Relaxed structures: InGa4Sb5

In InGa4Sb5, one Ga atom in 12 (site 3 of 4) was replaced by Zn or Hg. All runs used one cell of 30 atoms, in which the atoms and the lattice relaxed.

Zn substituting for Ga (site 3 of 4) in InGa4Sb5 (Cm), 1 in 12, relaxed in PBEsol (VASP):
30
Lattice="-6.5654 3.7939 -0.0229 -6.5625 -3.7889 -0.0458 2.2813 1.3171 17.8287" pbc="T T T"
Sb -6.565 -1.26 0.683
Sb -8.753 2.529 0.683
Sb -4.376 2.53 0.714
In -6.551 -1.245 3.489
In -8.733 2.534 3.489
In -4.354 2.543 3.518
Sb -4.372 -2.516 4.599
Sb -6.552 1.274 4.607
Sb -2.178 1.262 4.622
Ga -10.881 1.284 7.221
Ga -6.534 1.284 7.256
Ga -2.145 1.308 7.267
Sb -8.72 0.022 8.098
Sb -4.337 0.021 8.098
Sb 0.036 0.024 8.121
Zn -8.688 0.041 10.713
Ga -4.313 0.035 10.768
Ga 0.06 0.037 10.79
Sb -6.537 -1.214 11.507
Sb -8.699 2.531 11.507
Sb -4.299 2.574 11.524
Ga -6.463 -1.219 14.14
Ga -2.101 -1.197 14.163
Ga -4.298 2.575 14.162
Sb -10.851 1.31 14.991
Sb -6.492 1.308 15.007
Sb -2.108 1.321 15.037
Ga -10.838 1.325 17.633
Ga -6.465 1.324 17.651
Ga -2.088 1.325 17.679

Hg substituting for Ga (site 3 of 4) in InGa4Sb5 (Cm), 1 in 12, relaxed in PBEsol (VASP):
30
Lattice="-6.606 3.8184 -0.019 -6.6022 -3.8118 -0.0381 2.2786 1.3155 17.8857" pbc="T T T"
Sb -6.606 -1.266 0.689
Sb -8.806 2.544 0.689
Sb -4.399 2.548 0.734
In -6.6 -1.249 3.5
In -8.788 2.541 3.5
In -4.377 2.561 3.543
Sb -4.407 -2.523 4.588
Sb -6.589 1.284 4.603
Sb -2.189 1.259 4.607
Ga -4.372 -2.519 7.236
Ga -6.57 1.295 7.256
Ga -2.168 1.287 7.255
Sb -8.787 0.015 7.99
Sb -4.373 0.017 8.112
Sb 0.028 0.018 8.131
Hg -8.751 0.036 10.75
Ga -4.351 0.029 10.781
Ga 0.049 0.031 10.801
Sb -6.494 -1.281 11.602
Sb -2.157 -1.169 11.621
Sb -4.431 2.53 11.612
Ga -6.507 -1.24 14.239
Ga -2.128 -1.201 14.258
Ga -4.343 2.581 14.253
Sb -10.922 1.309 15.079
Sb -6.55 1.306 15.082
Sb -2.132 1.331 15.117
Ga -10.916 1.321 17.728
Ga -6.525 1.321 17.732
Ga -2.118 1.33 17.766
